Relaxed structures: KHg2AlS4

Films of KHg2AlS4 were cut with (001), (010) or (100) faces. Each has the bulk's composition, and bare surfaces. Indices refer to the conventional cell of the ordered crystal (I222). The in-plane lattice was held at the bulk's, and all atoms relaxed.

KHg2AlS4 (I222), relaxed in r2SCAN+D3(BJ)-ATM:
{"group": "I222", "cell": {"a": 6.449, "b": 7.519, "c": 8.38}, "sites": [["Al", "2c", 0, 0, 0.5], ["Hg", "4j", 0, 0.5, 0.1844], ["K", "2a", 0, 0, 0], ["S", "8k", 0.2001, 0.1799, 0.3474]]}

The (001) surface of KHg2AlS4 (I222), 12.7 Å film, relaxed in HSE06:
24
Lattice="7.6158 0 0 0 6.416 0 0 0 24.5294" pbc="T T F"
Hg 0 3.208 6.283
S 6.25 1.318 6.504
S 1.366 5.098 6.504
Al 0 0 7.761
K 3.808 3.208 8.081
S 1.339 1.275 9.112
S 6.277 5.141 9.112
Hg 0 3.208 9.397
Hg 3.808 0 10.68
S 5.155 1.923 10.966
S 2.461 4.493 10.966
K 0 0 12.265
Al 3.808 3.208 12.265
S 2.461 1.923 13.564
S 5.155 4.493 13.564
Hg 3.808 0 13.849
Hg 0 3.208 15.132
S 6.277 1.275 15.417
S 1.339 5.141 15.417
K 3.808 3.208 16.448
Al 0 0 16.769
S 1.366 1.318 18.025
S 6.25 5.098 18.025
Hg 0 3.208 18.246

The (001) surface of KHg2AlS4 (I222), 12.7 Å film, relaxed in PBEsol:
24
Lattice="7.4636 0 0 0 6.4033 0 0 0 24.5294" pbc="T T F"
Hg 0 3.202 6.526
S 6.093 1.318 6.684
S 1.371 5.085 6.684
Al 0 0 7.937
K 3.732 3.202 8.202
S 1.355 1.272 9.277
S 6.108 5.131 9.277
Hg 0 3.202 9.562
Hg 3.732 0 10.718
S 5.097 1.918 10.982
S 2.367 4.485 10.982
K 0 0 12.265
Al 3.732 3.202 12.265
S 2.367 1.918 13.547
S 5.097 4.485 13.547
Hg 3.732 0 13.811
Hg 0 3.202 14.967
S 6.108 1.272 15.252
S 1.355 5.131 15.252
K 3.732 3.202 16.327
Al 0 0 16.593
S 1.371 1.318 17.845
S 6.093 5.085 17.845
Hg 0 3.202 18.004

The (001) surface of KHg2AlS4 (I222), 12.7 Å film, relaxed in r2SCAN:
24
Lattice="7.5803 0 0 0 6.451 0 0 0 24.5294" pbc="T T F"
Hg 0 3.225 6.449
S 6.213 1.325 6.641
S 1.367 5.126 6.641
Al 0 0 7.89
K 3.79 3.225 8.163
S 1.345 1.281 9.23
S 6.235 5.17 9.23
Hg 0 3.225 9.513
Hg 3.79 0 10.707
S 5.144 1.934 10.98
S 2.437 4.517 10.98
K 0 0 12.265
Al 3.79 3.225 12.265
S 2.437 1.934 13.549
S 5.144 4.517 13.549
Hg 3.79 0 13.822
Hg 0 3.225 15.016
S 6.235 1.281 15.3
S 1.345 5.17 15.3
K 3.79 3.225 16.366
Al 0 0 16.639
S 1.367 1.325 17.888
S 6.213 5.126 17.888
Hg 0 3.225 18.081

The (001) surface of KHg2AlS4 (I222), 12.7 Å film, relaxed in r2SCAN+D3(BJ)-ATM:
24
Lattice="7.5025 0 0 0 6.4505 0 0 0 24.5294" pbc="T T F"
Hg 0 3.225 6.528
S 6.134 1.325 6.711
S 1.368 5.125 6.711
Al 0 0 7.953
K 3.751 3.225 8.201
S 1.346 1.282 9.284
S 6.156 5.169 9.284
Hg 0 3.225 9.591
Hg 3.751 0 10.71
S 5.109 1.932 10.996
S 2.394 4.519 10.996
K 0 0 12.265
Al 3.751 3.225 12.265
S 2.394 1.932 13.533
S 5.109 4.519 13.533
Hg 3.751 0 13.82
Hg 0 3.225 14.938
S 6.156 1.282 15.245
S 1.346 5.169 15.245
K 3.751 3.225 16.328
Al 0 0 16.576
S 1.368 1.325 17.818
S 6.134 5.125 17.818
Hg 0 3.225 18.001

The (010) surface of KHg2AlS4 (I222), 11.2 Å film, relaxed in HSE06:
24
Lattice="8.8049 0 0 0 6.416 0 0 0 23.1855" pbc="T T F"
S 7.318 2.027 6.427
S 1.487 4.389 6.427
Al 0 3.208 7.673
Hg 7.262 0.117 7.776
K 4.402 3.208 7.838
Hg 1.543 6.299 7.776
S 1.266 1.86 9.041
S 7.539 4.556 9.041
S 5.713 1.286 10.257
S 3.092 5.13 10.257
K 0 0 11.593
Al 4.402 0 11.593
Hg 2.818 3.208 11.593
Hg 5.986 3.208 11.593
S 3.092 1.286 12.929
S 5.713 5.13 12.929
S 7.539 1.86 14.145
S 1.266 4.556 14.145
K 4.402 3.208 15.347
Hg 1.543 0.117 15.41
Hg 7.262 6.299 15.41
Al 0 3.208 15.512
S 1.487 2.027 16.759
S 7.318 4.389 16.759

The (010) surface of KHg2AlS4 (I222), 11.2 Å film, relaxed in PBEsol:
24
Lattice="8.4558 0 0 0 6.4033 0 0 0 23.1855" pbc="T T F"
S 7.016 1.991 6.467
S 1.44 4.412 6.467
Al 0 3.202 7.738
Hg 6.954 0.117 7.861
K 4.228 3.202 7.888
Hg 1.502 6.286 7.861
S 1.28 1.872 9.118
S 7.175 4.531 9.118
S 5.53 1.285 10.244
S 2.926 5.119 10.244
K 0 0 11.593
Al 4.228 0 11.593
Hg 2.682 3.202 11.593
Hg 5.774 3.202 11.593
S 2.926 1.285 12.941
S 5.53 5.119 12.941
S 7.175 1.872 14.067
S 1.28 4.531 14.067
Hg 1.502 0.117 15.324
K 4.228 3.202 15.298
Hg 6.954 6.286 15.324
Al 0 3.202 15.447
S 1.44 1.991 16.719
S 7.016 4.412 16.719

The (010) surface of KHg2AlS4 (I222), 11.2 Å film, relaxed in r2SCAN:
24
Lattice="8.5548 0 0 0 6.451 0 0 0 23.1855" pbc="T T F"
S 7.111 2.013 6.42
S 1.444 4.438 6.42
Al 0 3.225 7.685
Hg 7.035 0.104 7.781
Hg 1.52 6.347 7.781
K 4.277 3.225 7.854
S 1.276 1.884 9.053
S 7.279 4.566 9.053
S 5.584 1.291 10.255
S 2.971 5.16 10.255
K 0 0 11.593
Al 4.277 0 11.593
Hg 2.718 3.225 11.593
Hg 5.837 3.225 11.593
S 2.971 1.291 12.93
S 5.584 5.16 12.93
S 7.279 1.884 14.133
S 1.276 4.566 14.133
K 4.277 3.225 15.331
Hg 1.52 0.104 15.404
Hg 7.035 6.347 15.404
Al 0 3.225 15.5
S 1.444 2.013 16.766
S 7.111 4.438 16.766

The (010) surface of KHg2AlS4 (I222), 11.2 Å film, relaxed in r2SCAN+D3(BJ)-ATM:
24
Lattice="8.3954 0 0 0 6.4505 0 0 0 23.1855" pbc="T T F"
S 6.966 2.006 6.433
S 1.429 4.445 6.433
Al 0 3.225 7.703
Hg 6.88 0.102 7.803
Hg 1.515 6.348 7.803
K 4.198 3.225 7.873
S 1.268 1.887 9.074
S 7.127 4.564 9.074
S 5.495 1.292 10.257
S 2.9 5.159 10.257
K 0 0 11.593
Al 4.198 0 11.593
Hg 2.642 3.225 11.593
Hg 5.753 3.225 11.593
S 2.9 1.292 12.929
S 5.495 5.159 12.929
S 7.127 1.887 14.111
S 1.268 4.564 14.111
K 4.198 3.225 15.312
Hg 1.515 0.102 15.383
Hg 6.88 6.348 15.383
Al 0 3.225 15.482
S 1.429 2.006 16.752
S 6.966 4.445 16.752

The (100) surface of KHg2AlS4 (I222), 12.8 Å film, relaxed in HSE06:
32
Lattice="8.8049 0 0 0 7.6158 0 0 0 25.1681" pbc="T T F"
S 0.89 2.219 6.18
S 7.915 5.397 6.18
Al 0 3.808 7.528
K 4.402 3.808 7.624
Hg 2.044 1.362 7.993
Hg 6.761 6.254 7.993
S 7.372 2.587 8.843
S 1.433 5.029 8.843
S 3.495 1.64 9.81
S 5.31 5.976 9.81
Hg 1.637 3.816 10.854
Hg 7.168 3.799 10.854
Al 4.402 0 11.05
K 0 0 11.288
S 5.86 1.197 12.28
S 2.944 6.419 12.28
S 1.458 2.611 12.888
S 7.347 5.005 12.888
K 4.402 3.808 13.88
Al 0 3.808 14.118
Hg 2.766 0.008 14.314
Hg 6.039 7.607 14.314
S 7.897 2.168 15.358
S 0.908 5.448 15.358
S 2.969 1.221 16.325
S 5.836 6.395 16.325
Hg 6.447 2.446 17.175
Hg 2.358 5.17 17.175
K 0 0 17.544
Al 4.402 0 17.641
S 5.293 1.589 18.988
S 3.512 6.026 18.988

The (100) surface of KHg2AlS4 (I222), 12.8 Å film, relaxed in PBEsol:
32
Lattice="8.4558 0 0 0 7.4636 0 0 0 25.1681" pbc="T T F"
S 0.91 2.165 6.146
S 7.546 5.298 6.146
Al 0 3.732 7.513
K 4.228 3.732 7.544
Hg 1.94 1.308 8.033
Hg 6.516 6.156 8.033
S 7.111 2.421 8.844
S 1.345 5.042 8.844
S 3.375 1.655 9.843
S 5.081 5.809 9.843
Hg 6.861 3.677 10.833
Hg 1.595 3.786 10.833
Al 4.228 0 11.105
K 0 0 11.189
S 5.672 1.213 12.327
S 2.784 6.251 12.327
S 1.444 2.519 12.841
S 7.012 4.945 12.841
K 4.228 3.732 13.98
Al 0 3.732 14.063
Hg 2.633 0.054 14.335
Hg 5.823 7.409 14.335
S 7.603 2.077 15.325
S 0.853 5.387 15.325
S 2.883 1.311 16.325
S 5.573 6.153 16.325
Hg 6.168 2.424 17.135
Hg 2.288 5.039 17.135
K 0 0 17.624
Al 4.228 0 17.655
S 5.138 1.567 19.022
S 3.318 5.897 19.022

The (100) surface of KHg2AlS4 (I222), 12.8 Å film, relaxed in r2SCAN:
32
Lattice="8.5548 0 0 0 7.5803 0 0 0 25.1681" pbc="T T F"
S 0.942 2.24 6.128
S 7.613 5.341 6.128
Al 0 3.79 7.487
K 4.277 3.79 7.515
Hg 1.993 1.336 7.992
Hg 6.561 6.244 7.992
S 7.19 2.498 8.814
S 1.364 5.083 8.814
S 3.421 1.649 9.825
S 5.134 5.931 9.825
Hg 6.947 3.729 10.824
Hg 1.608 3.851 10.824
Al 4.277 0 11.085
K 0 0 11.17
S 5.726 1.194 12.323
S 2.828 6.387 12.323
S 1.449 2.597 12.845
S 7.106 4.984 12.845
K 4.277 3.79 13.998
Al 0 3.79 14.083
Hg 2.669 0.061 14.344
Hg 5.885 7.52 14.344
S 7.698 2.141 15.344
S 0.857 5.439 15.344
S 2.913 1.293 16.354
S 5.642 6.288 16.354
Hg 6.271 2.454 17.176
Hg 2.284 5.126 17.176
K 0 0 17.653
Al 4.277 0 17.681
S 5.219 1.55 19.04
S 3.336 6.03 19.04

The (100) surface of KHg2AlS4 (I222), 12.8 Å film, relaxed in r2SCAN+D3(BJ)-ATM:
32
Lattice="8.3954 0 0 0 7.5025 0 0 0 25.1681" pbc="T T F"
S 0.961 2.215 6.113
S 7.434 5.287 6.113
Al 0 3.751 7.472
K 4.198 3.751 7.462
Hg 1.951 1.274 7.997
Hg 6.444 6.228 7.997
S 7.069 2.423 8.803
S 1.326 5.079 8.803
S 3.365 1.64 9.83
S 5.03 5.863 9.83
Hg 6.793 3.664 10.808
Hg 1.603 3.839 10.808
K 0 0 11.136
Al 4.198 0 11.111
S 5.636 1.191 12.351
S 2.759 6.312 12.351
S 1.438 2.561 12.817
S 6.957 4.942 12.817
K 4.198 3.751 14.032
Al 0 3.751 14.057
Hg 2.595 0.087 14.36
Hg 5.8 7.415 14.36
S 7.563 2.112 15.338
S 0.833 5.391 15.338
S 2.872 1.328 16.365
S 5.524 6.174 16.365
Hg 6.149 2.477 17.171
Hg 2.247 5.025 17.171
K 0 0 17.706
Al 4.198 0 17.696
S 5.159 1.536 19.055
S 3.237 5.967 19.055
